Crystal record: AlGaB2N3Sb (R3m)

This crystal was modelled from In2B2N3P (R3m; itself made from BN by substitution) by replacing In by Ga, then replacing P by Sb, then making a 1 + 1 superlattice of Ga and Al (0001) planes (on the ordered crystal's own axes).

Method
r2SCAN+rVV10: meta-GGA DFT (VASP), gave the structure

Computing times, on virtual CPUs of a shared AMD EPYC server
Method | k-points | One run
r2SCAN+rVV10 (VASP) | 15×15×15 | 5.1 min on 8 CPUs
One run is the wall time to compute the 8-atom cell from scratch, at fixed geometry with those k-points, plus any analysis of its bands, orbitals and charges, which differs between methods.

A machine-learned potential finds that this structure, once disturbed, distorts and gains at least 17 meV per atom. The density of states is a broadened average over interpolated bands, and can be 20% or more from the value at the Fermi level itself.

Structure
{"space_group": "R3m (No. 160, hexagonal axes)", "abc_angstrom": [2.864, 2.864, 38.993], "angles": [90, 90, 120], "sites": [["B", "3a", 0, 0, 0.9773], ["B", "3a", 0, 0, 0.2579], ["N", "3a", 0, 0, 0.6571], ["N", "3a", 0, 0, 0.2193], ["N", "3a", 0, 0, 0.9381], ["Sb", "3a", 0, 0, 0.4631], ["Al", "3a", 0, 0, 0.7061], ["Ga", "3a", 0, 0, 0.5311]]}

Properties
Formation energy (eV/atom): r2SCAN+rVV10 gives −0.417
Volume per atom (Å³): r2SCAN+rVV10 gives 11.54
Density of states within 0.4 eV of E_F (states/eV per atom): r2SCAN+rVV10 gives 0.09

It has no band gap in r2SCAN+rVV10.